Relaxed structures: HfZrGe2O8

One point defect at a time was put into HfZrGe2O8: Ge-on-Hf antisite; Zr-on-Hf antisite. The perfect cell has 48 atoms. Its lattice was held, and the atoms relaxed.

HfZrGe2O8 (Pm), relaxed in HSE06:
{"group": "Pm", "cell": {"a": 4.593, "b": 3.076, "c": 9.293, "beta": 90.05}, "sites": [["Ge", "1a", 0.9966, 0, 0.5135], ["Ge", "1b", 0.4967, 0.5, 0.7373], ["Hf", "1a", 0.0013, 0, 0.9855], ["O", "1a", 0.3019, 0, 0.6468], ["O", "1a", 0.3033, 0, 0.1583], ["O", "1a", 0.6787, 0, 0.8287], ["O", "1a", 0.7182, 0, 0.3677], ["O", "1b", 0.1777, 0.5, 0.422], ["O", "1b", 0.2186, 0.5, 0.8826], ["O", "1b", 0.8015, 0.5, 0.604], ["O", "1b", 0.8044, 0.5, 0.09], ["Zr", "1b", 0.501, 0.5, 0.2636]]}

A neutral Ge-on-Hf antisite in HfZrGe2O8 (Pm), 48-atom cell, relaxed in HSE06:
48
Lattice="-4.593 -6.1524 -0.0021 -4.593 6.1524 -0.0021 4.5889 0 -9.2908" pbc="T T T"
Hf 0.007 -3.028 -9.15
Hf -4.597 0 -9.182
Hf 0.007 3.028 -9.15
Ge -0.006 0 -9.129
O -3.592 -1.55 -8.224
O 0.937 -1.405 -8.243
O 0.937 1.405 -8.243
O -3.592 1.55 -8.224
O -1.407 0 -7.776
O -1.515 -3.103 -7.736
O 3.12 0 -7.697
O -1.515 3.103 -7.736
Ge -2.289 -1.538 -6.898
Ge 2.247 -1.507 -6.863
Ge -2.289 1.538 -6.898
Ge 2.247 1.507 -6.863
O -3.234 -3.103 -6.053
O -3.177 0 -6.06
O -3.234 3.103 -6.053
O 1.385 0 -5.988
O -0.916 -4.614 -5.624
O -0.923 -1.54 -5.614
O -0.923 1.54 -5.614
O -0.916 4.614 -5.624
Ge -0.019 -3.069 -4.77
Ge -4.606 0 -4.808
Ge -0.019 3.069 -4.77
Ge -0.02 0 -4.738
O -3.772 -4.617 -3.909
O -3.771 -1.537 -3.936
O -3.771 1.537 -3.936
O -3.772 4.617 -3.909
O -1.292 -3.067 -3.391
O -5.88 0 -3.429
O -1.318 0 -3.385
O -1.292 3.067 -3.391
Zr -6.844 -1.527 -2.43
Zr -2.328 -1.529 -2.407
Zr -6.844 1.527 -2.43
Zr -2.328 1.529 -2.407
O -7.81 0 -1.495
O -3.179 -3.096 -1.44
O -3.223 0 -1.364
O -3.179 3.096 -1.44
O -0.89 -1.575 -0.832
O -5.433 -1.391 -0.783
O -5.433 1.391 -0.783
O -0.89 1.575 -0.832

A neutral Ge-on-Hf antisite in HfZrGe2O8 (Pm), 48-atom cell, relaxed in PBEsol:
48
Lattice="-4.6094 -6.1629 -0.0016 -4.6094 6.1629 -0.0016 4.6061 0 -9.2978" pbc="T T T"
Hf 0.001 -3.041 -9.168
Hf -4.615 0 -9.195
Hf 0.001 3.041 -9.168
Ge -0.001 0 -9.141
O 0.937 -1.423 -8.255
O 0.937 1.423 -8.255
O -3.613 -1.553 -8.24
O -3.613 1.553 -8.24
O -1.514 -3.108 -7.755
O -1.413 0 -7.789
O -1.514 3.108 -7.755
O 3.137 0 -7.719
Ge -2.296 -1.542 -6.907
Ge 2.258 -1.512 -6.875
Ge -2.296 1.542 -6.907
Ge 2.258 1.512 -6.875
O -3.233 -3.103 -6.053
O -3.178 0 -6.06
O -3.233 3.103 -6.053
O 1.402 0 -5.989
O -0.909 -4.621 -5.633
O -0.913 -1.542 -5.62
O -0.913 1.542 -5.62
O -0.909 4.621 -5.633
Ge -0.017 -3.073 -4.769
Ge -4.622 0 -4.809
Ge -0.017 3.073 -4.769
Ge -0.018 0 -4.737
O -3.777 -4.625 -3.9
O -3.778 -1.539 -3.929
O -3.778 1.539 -3.929
O -3.777 4.625 -3.9
O -1.3 -3.07 -3.382
O -5.904 0 -3.421
O -1.327 0 -3.375
O -1.3 3.07 -3.382
Zr -6.869 -1.53 -2.42
Zr -2.342 -1.533 -2.403
Zr -6.869 1.53 -2.42
Zr -2.342 1.533 -2.403
O -7.846 0 -1.491
O -3.202 -3.101 -1.441
O -3.245 0 -1.361
O -3.202 3.101 -1.441
O -0.9 -1.574 -0.831
O -5.463 -1.401 -0.786
O -5.463 1.401 -0.786
O -0.9 1.574 -0.831

A neutral Ge-on-Hf antisite in HfZrGe2O8 (Pm), 48-atom cell, relaxed in r2SCAN:
48
Lattice="-4.6049 -6.1655 -0.0012 -4.6049 6.1655 -0.0012 4.6026 0 -9.2996" pbc="T T T"
Hf 0.006 -3.038 -9.157
Hf -4.609 0 -9.188
Hf 0.006 3.038 -9.157
Ge -0.001 0 -9.135
O -3.601 -1.552 -8.229
O 0.941 -1.414 -8.248
O 0.941 1.414 -8.248
O -3.601 1.552 -8.229
O -1.407 0 -7.785
O -1.515 -3.11 -7.747
O 3.13 0 -7.711
O -1.515 3.11 -7.747
Ge -2.293 -1.542 -6.905
Ge 2.255 -1.51 -6.872
Ge -2.293 1.542 -6.905
Ge 2.255 1.51 -6.872
O -3.238 -3.108 -6.055
O -3.181 0 -6.062
O -3.238 3.108 -6.055
O 1.393 0 -5.992
O -0.915 -4.624 -5.635
O -0.921 -1.543 -5.623
O -0.921 1.543 -5.623
O -0.915 4.624 -5.635
Ge -0.018 -3.075 -4.777
Ge -4.616 0 -4.815
Ge -0.018 3.075 -4.777
Ge -0.018 0 -4.743
O -3.778 -4.627 -3.911
O -3.778 -1.541 -3.94
O -3.778 1.541 -3.94
O -3.778 4.627 -3.911
O -1.292 -3.072 -3.396
O -5.89 0 -3.434
O -1.318 0 -3.389
O -1.292 3.072 -3.396
Zr -6.861 -1.53 -2.427
Zr -2.337 -1.533 -2.407
Zr -6.861 1.53 -2.427
Zr -2.337 1.533 -2.407
O -7.838 0 -1.49
O -3.196 -3.102 -1.437
O -3.241 0 -1.355
O -3.196 3.102 -1.437
O -0.895 -1.577 -0.828
O -5.45 -1.396 -0.778
O -5.45 1.396 -0.778
O -0.895 1.577 -0.828
